Relaxed structures: MgGeO3

In MgGeO3, one Ge atom in 8 was replaced by As or Se. All runs used one cell of 40 atoms, in which the atoms and the lattice relaxed.

As substituting for Ge in MgGeO3 (R-3), 1 in 8, spin-polarized, relaxed in HSE06 (VASP):
{"group": "R3", "cell": {"a": 9.923, "c": 13.757}, "sites": [["As", "3a", 0, 0, 0.6519], ["Ge", "3a", 0, 0, 0.3467], ["Ge", "9b", 0.1665, 0.8329, 0.987], ["Ge", "9b", 0.1678, 0.337, 0.6794], ["Mg", "3a", 0, 0, 0.1415], ["Mg", "3a", 0, 0, 0.8588], ["Mg", "9b", 0.0029, 0.5023, 0.8582], ["Mg", "9b", 0.1657, 0.3335, 0.4742], ["O", "9b", 0.0092, 0.8214, 0.0776], ["O", "9b", 0.0094, 0.3199, 0.0769], ["O", "9b", 0.016, 0.8534, 0.7452], ["O", "9b", 0.0216, 0.6756, 0.5903], ["O", "9b", 0.0226, 0.186, 0.5877], ["O", "9b", 0.1555, 0.482, 0.5902], ["O", "9b", 0.1578, 0.0138, 0.2564], ["O", "9b", 0.1752, 0.1539, 0.4107]]}

As substituting for Ge in MgGeO3 (R-3), 1 in 8, spin-polarized, relaxed in PBEsol (Quantum ESPRESSO):
{"group": "R3", "cell": {"a": 9.982, "c": 13.801}, "sites": [["As", "3a", 0, 0, 0.6515], ["Ge", "3a", 0, 0, 0.3468], ["Ge", "9b", 0.1666, 0.8329, 0.9869], ["Ge", "9b", 0.1681, 0.3373, 0.6797], ["Mg", "3a", 0, 0, 0.1411], ["Mg", "3a", 0, 0, 0.859], ["Mg", "9b", 0.003, 0.5024, 0.8585], ["Mg", "9b", 0.1658, 0.3335, 0.4736], ["O", "9b", 0.0098, 0.3202, 0.0774], ["O", "9b", 0.0099, 0.8219, 0.0781], ["O", "9b", 0.0164, 0.8531, 0.7464], ["O", "9b", 0.0217, 0.676, 0.5898], ["O", "9b", 0.023, 0.1869, 0.5869], ["O", "9b", 0.1557, 0.4817, 0.5895], ["O", "9b", 0.1574, 0.0136, 0.2558], ["O", "9b", 0.1756, 0.154, 0.4113]]}

As substituting for Ge in MgGeO3 (R-3), 1 in 8, spin-polarized, relaxed in r2SCAN (VASP):
{"group": "R3", "cell": {"a": 9.941, "c": 13.747}, "sites": [["As", "3a", 0, 0, 0.6514], ["Ge", "3a", 0, 0, 0.3468], ["Ge", "9b", 0.1664, 0.8328, 0.9868], ["Ge", "9b", 0.1678, 0.337, 0.6797], ["Mg", "3a", 0, 0, 0.1419], ["Mg", "3a", 0, 0, 0.8581], ["Mg", "9b", 0.0029, 0.5022, 0.8577], ["Mg", "9b", 0.1659, 0.3337, 0.4745], ["O", "9b", 0.0096, 0.8221, 0.078], ["O", "9b", 0.0098, 0.3206, 0.0773], ["O", "9b", 0.0157, 0.8529, 0.746], ["O", "9b", 0.0212, 0.676, 0.5898], ["O", "9b", 0.0223, 0.1866, 0.5873], ["O", "9b", 0.1561, 0.4822, 0.5896], ["O", "9b", 0.1575, 0.0132, 0.2559], ["O", "9b", 0.1755, 0.1545, 0.4112]]}

Se substituting for Ge in MgGeO3 (R-3), 1 in 8, relaxed in HSE06 (VASP):
{"group": "R3", "cell": {"a": 9.958, "c": 13.76}, "sites": [["Ge", "3a", 0, 0, 0.3466], ["Ge", "9b", 0.1651, 0.831, 0.9872], ["Ge", "9b", 0.1666, 0.3396, 0.6775], ["Mg", "3a", 0, 0, 0.1409], ["Mg", "3a", 0, 0, 0.8612], ["Mg", "9b", 0.0004, 0.4973, 0.1405], ["Mg", "9b", 0.0041, 0.5026, 0.8587], ["O", "9b", 0.0074, 0.8193, 0.0777], ["O", "9b", 0.0108, 0.319, 0.0771], ["O", "9b", 0.0164, 0.8556, 0.7443], ["O", "9b", 0.0224, 0.6765, 0.59], ["O", "9b", 0.0234, 0.1962, 0.5877], ["O", "9b", 0.1566, 0.4868, 0.5906], ["O", "9b", 0.1578, 0.0151, 0.2566], ["O", "9b", 0.1748, 0.1545, 0.4108], ["Se", "3a", 0, 0, 0.655]]}

Se substituting for Ge in MgGeO3 (R-3), 1 in 8, relaxed in PBEsol (Quantum ESPRESSO):
{"group": "R3", "cell": {"a": 10.001, "c": 13.807}, "sites": [["Ge", "3a", 0, 0, 0.3469], ["Ge", "9b", 0.1663, 0.8326, 0.9869], ["Ge", "9b", 0.1684, 0.3389, 0.6793], ["Mg", "3a", 0, 0, 0.141], ["Mg", "3a", 0, 0, 0.8594], ["Mg", "9b", 0.0038, 0.5028, 0.8585], ["Mg", "9b", 0.1653, 0.3336, 0.4734], ["O", "9b", 0.0098, 0.8219, 0.0782], ["O", "9b", 0.0101, 0.3199, 0.0772], ["O", "9b", 0.0178, 0.8524, 0.747], ["O", "9b", 0.0219, 0.6762, 0.59], ["O", "9b", 0.0236, 0.1911, 0.5862], ["O", "9b", 0.1564, 0.4834, 0.5898], ["O", "9b", 0.1574, 0.0141, 0.2559], ["O", "9b", 0.1754, 0.154, 0.4114], ["Se", "3a", 0, 0, 0.6516]]}

Se substituting for Ge in MgGeO3 (R-3), 1 in 8, relaxed in r2SCAN (VASP):
{"group": "R3", "cell": {"a": 9.967, "c": 13.752}, "sites": [["Ge", "3a", 0, 0, 0.3469], ["Ge", "9b", 0.166, 0.8322, 0.9869], ["Ge", "9b", 0.168, 0.3391, 0.679], ["Mg", "3a", 0, 0, 0.1418], ["Mg", "3a", 0, 0, 0.8587], ["Mg", "9b", 0.004, 0.5029, 0.8577], ["Mg", "9b", 0.1651, 0.3336, 0.4742], ["O", "9b", 0.0094, 0.8219, 0.0781], ["O", "9b", 0.0103, 0.3202, 0.0772], ["O", "9b", 0.0173, 0.8522, 0.7467], ["O", "9b", 0.0215, 0.6763, 0.59], ["O", "9b", 0.0231, 0.1928, 0.5865], ["O", "9b", 0.1569, 0.4846, 0.5899], ["O", "9b", 0.1575, 0.0139, 0.256], ["O", "9b", 0.1753, 0.1545, 0.4114], ["Se", "3a", 0, 0, 0.6516]]}
